Relaxed structures: AuCd3

In AuCd3, one Au atom in 8 was replaced by Ga or Pt. All runs used one cell of 32 atoms, in which the atoms and the lattice relaxed.

AuCd3 (Pm-3m), relaxed in PBEsol (Quantum ESPRESSO):
{"group": "Pm-3m", "cell": {"a": 4.233}, "sites": [["Au", "1a", 0, 0, 0], ["Cd", "3c", 0, 0.5, 0.5]]}

Ga substituting for Au in AuCd3 (Pm-3m), 1 in 8, relaxed in PBEsol (Quantum ESPRESSO):
{"group": "Pm-3m", "cell": {"a": 8.497}, "sites": [["Au", "1b", 0.5, 0.5, 0.5], ["Au", "3c", 0, 0.5, 0.5], ["Au", "3d", 0, 0, 0.5], ["Cd", "12i", 0, 0.2518, 0.2518], ["Cd", "12j", 0.2506, 0.2506, 0.5], ["Ga", "1a", 0, 0, 0]]}

Pt substituting for Au in AuCd3 (Pm-3m), 1 in 8, relaxed in PBEsol (Quantum ESPRESSO):
{"group": "Pm-3m", "cell": {"a": 8.447}, "sites": [["Au", "1b", 0.5, 0.5, 0.5], ["Au", "3c", 0, 0.5, 0.5], ["Au", "3d", 0, 0, 0.5], ["Cd", "12i", 0, 0.2475, 0.2475], ["Cd", "12j", 0.2499, 0.2499, 0.5], ["Pt", "1a", 0, 0, 0]]}
